BaCuPSe4 (I-4)

This crystal was derived from BaCuPS4 (I-4) by replacing S by Se.

Method
The geometry is from r2SCAN (VASP, 520 eV cutoff) under symmetry constraints. Values from the hybrid HSE06 (VASP) and PBEsol (GPAW) follow a separate relaxation.

Computing times, on virtual CPUs of a shared Intel Xeon server
Method | k-points | One run
r2SCAN (VASP) | 5×5×5 | not given
PBEsol (GPAW) | 5×5×5 | 3.4 min on 2 CPUs
LAK (VASP) | 5×5×5 | not given
TASK (GPAW) | 5×5×5 | 7.7 min on 2 CPUs
r2SCAN0 (VASP) | 3×3×3 | not given
HSE06 (VASP) | 3×3×3 | not given
One run is the wall time to compute the 7-atom cell from scratch, at fixed geometry with those k-points, plus any analysis of its bands, orbitals and charges, which differs between methods. Semilocal runs correct the energies, forces and stresses of r2SCAN0 (VASP) and HSE06 (VASP) for a coarse k-mesh, and a single run's time leaves them out.

The formation energy's elemental references include orthorhombic P. The HSE06 k-mesh is coarse, which can put its gap about 0.05 eV off.

Properties
Band gap (eV): r2SCAN gives 1.40, HSE06 gives 2.31, PBEsol gives 0.96
Formation energy (eV/atom): r2SCAN gives −0.799, HSE06 gives −0.805, PBEsol gives −0.647
Volume per atom (Å³): r2SCAN gives 29.97, HSE06 gives 30.49, PBEsol gives 28.83
Bulk modulus (GPa): r2SCAN gives 29, PBEsol gives 30
Harmonic-mean electron mass (m_e): r2SCAN gives 1.490, HSE06 gives 1.501, PBEsol gives 1.247

In r2SCAN the gap is indirect; the valence edge is mainly Se p and Cu d; the conduction edge is mainly Se p and P s. r2SCAN0 typically makes a semiconductor's gap 0.7 eV too wide. The hybrid r2SCAN0 in the program VASP disagrees on the band gap, giving 3.18 eV. TASK in the program GPAW disagrees on the harmonic-mean electron mass, giving 1.999 m_e.

Stability
At 0 K, PBEsol finds no imaginary vibration at the zone centre, though the machine-learned potential SevenNet-l3i5 finds a vibration that is very soft or unstable.

Structure
{"space_group": "I-4 (No. 82)", "abc_angstrom": [7.223, 7.223, 8.043], "angles": [90, 90, 90], "sites": [["P", "2d", 0.5, 0, 0.25], ["Se", "8g", 0.2616, 0.1437, 0.3739], ["Cu", "2b", 0, 0, 0.5], ["Ba", "2a", 0, 0, 0]]}